Relaxed structures: SiO2

Biaxial strain was applied to SiO2 in the (100) plane. Positive strain is tensile. The atoms and the rest of the lattice relaxed, so that the only stress is the imposed one.

SiO2 (C2/c), -2% biaxial strain in the (100) plane, relaxed in r2SCAN (VASP):
{"group": "C2/c", "cell": {"a": 7.186, "b": 12.155, "c": 6.994, "beta": 118.97}, "sites": [["O", "4c", 0.25, 0.25, 0], ["O", "4e", 0, 0.3599, 0.25], ["O", "8f", 0.0761, 0.1233, 0.5736], ["O", "8f", 0.2023, 0.4626, 0.9695], ["O", "8f", 0.2488, 0.3497, 0.6739], ["Si", "8f", 0.1784, 0.1408, 0.0699], ["Si", "8f", 0.2172, 0.4053, 0.4524]]}

SiO2 (C2/c), -2% biaxial strain in the (100) plane, relaxed in PBEsol (VASP):
{"group": "C2/c", "cell": {"a": 7.223, "b": 12.204, "c": 7.022, "beta": 119.06}, "sites": [["O", "4c", 0.25, 0.25, 0], ["O", "4e", 0, 0.3596, 0.25], ["O", "8f", 0.0768, 0.1232, 0.5757], ["O", "8f", 0.2016, 0.4624, 0.9695], ["O", "8f", 0.2498, 0.3492, 0.6738], ["Si", "8f", 0.1779, 0.1407, 0.0698], ["Si", "8f", 0.2176, 0.4054, 0.4522]]}

SiO2 (C2/c), -1% biaxial strain in the (100) plane, relaxed in r2SCAN (VASP):
{"group": "C2/c", "cell": {"a": 7.165, "b": 12.279, "c": 7.065, "beta": 119.23}, "sites": [["O", "4c", 0.25, 0.25, 0], ["O", "4e", 0, 0.3627, 0.25], ["O", "8f", 0.0759, 0.1245, 0.5673], ["O", "8f", 0.2051, 0.4622, 0.9729], ["O", "8f", 0.2418, 0.3516, 0.6731], ["Si", "8f", 0.1805, 0.1411, 0.0712], ["Si", "8f", 0.2165, 0.4066, 0.4556]]}

SiO2 (C2/c), -1% biaxial strain in the (100) plane, relaxed in PBEsol (VASP):
{"group": "C2/c", "cell": {"a": 7.2, "b": 12.329, "c": 7.094, "beta": 119.31}, "sites": [["O", "4c", 0.25, 0.25, 0], ["O", "4e", 0, 0.3624, 0.25], ["O", "8f", 0.0766, 0.1244, 0.5691], ["O", "8f", 0.2045, 0.4619, 0.9731], ["O", "8f", 0.2425, 0.3511, 0.6729], ["Si", "8f", 0.18, 0.141, 0.0711], ["Si", "8f", 0.2168, 0.4068, 0.4554]]}

SiO2 (C2/c), +1% biaxial strain in the (100) plane, relaxed in r2SCAN (VASP):
{"group": "C2/c", "cell": {"a": 7.138, "b": 12.527, "c": 7.189, "beta": 119.59}, "sites": [["O", "4b", 0, 0.5, 0], ["O", "4e", 0, 0.1198, 0.75], ["O", "8f", 0.0173, 0.2886, 0.9825], ["O", "8f", 0.1959, 0.106, 0.1711], ["O", "8f", 0.2264, 0.1215, 0.5521], ["Si", "8f", 0.0028, 0.1593, 0.5375], ["Si", "8f", 0.1395, 0.392, 0.5735]]}

SiO2 (C2/c), +1% biaxial strain in the (100) plane, relaxed in PBEsol (VASP):
{"group": "C2/c", "cell": {"a": 7.169, "b": 12.578, "c": 7.216, "beta": 119.59}, "sites": [["O", "4b", 0, 0.5, 0], ["O", "4e", 0, 0.1199, 0.75], ["O", "8f", 0.0184, 0.2889, 0.9834], ["O", "8f", 0.196, 0.1057, 0.1707], ["O", "8f", 0.2267, 0.1214, 0.553], ["Si", "8f", 0.0028, 0.1596, 0.5374], ["Si", "8f", 0.1398, 0.392, 0.5736]]}

SiO2 (C2/c), +2% biaxial strain in the (100) plane, relaxed in r2SCAN (VASP):
{"group": "C2/c", "cell": {"a": 7.13, "b": 12.651, "c": 7.18, "beta": 118.84}, "sites": [["O", "4b", 0, 0.5, 0], ["O", "4e", 0, 0.125, 0.75], ["O", "8f", 0.0156, 0.289, 0.9901], ["O", "8f", 0.2054, 0.1089, 0.17], ["O", "8f", 0.2161, 0.118, 0.542], ["Si", "8f", 0.0019, 0.1608, 0.9668], ["Si", "8f", 0.1393, 0.3926, 0.5745]]}

SiO2 (C2/c), +2% biaxial strain in the (100) plane, relaxed in PBEsol (VASP):
{"group": "C2/c", "cell": {"a": 7.16, "b": 12.703, "c": 7.206, "beta": 118.84}, "sites": [["O", "4b", 0, 0.5, 0], ["O", "4e", 0, 0.1254, 0.75], ["O", "8f", 0.0166, 0.2893, 0.9918], ["O", "8f", 0.2062, 0.1089, 0.1694], ["O", "8f", 0.2158, 0.1175, 0.5423], ["Si", "8f", 0.002, 0.1611, 0.9672], ["Si", "8f", 0.1396, 0.3926, 0.5746]]}

SiO2 (C2/c), +2% biaxial strain in the (100) plane, other dimensions held, relaxed in r2SCAN (VASP):
{"group": "C2/c", "cell": {"a": 7.184, "b": 12.651, "c": 7.231, "beta": 119.34}, "sites": [["O", "4b", 0, 0.5, 0], ["O", "4e", 0, 0.1259, 0.75], ["O", "8f", 0.0125, 0.2888, 0.9892], ["O", "8f", 0.2026, 0.1089, 0.1703], ["O", "8f", 0.2169, 0.1174, 0.5429], ["Si", "8f", 0.0003, 0.1606, 0.5344], ["Si", "8f", 0.1409, 0.3928, 0.5744]]}

SiO2 (C2/c), +2% biaxial strain in the (100) plane, other dimensions held, relaxed in PBEsol (VASP):
{"group": "C2/c", "cell": {"a": 7.217, "b": 12.703, "c": 7.257, "beta": 119.34}, "sites": [["O", "4b", 0, 0.5, 0], ["O", "4e", 0, 0.1264, 0.75], ["O", "8f", 0.0132, 0.2892, 0.9909], ["O", "8f", 0.2034, 0.1088, 0.1697], ["O", "8f", 0.2165, 0.1168, 0.5432], ["Si", "8f", 0.0002, 0.161, 0.534], ["Si", "8f", 0.1413, 0.3929, 0.5744]]}
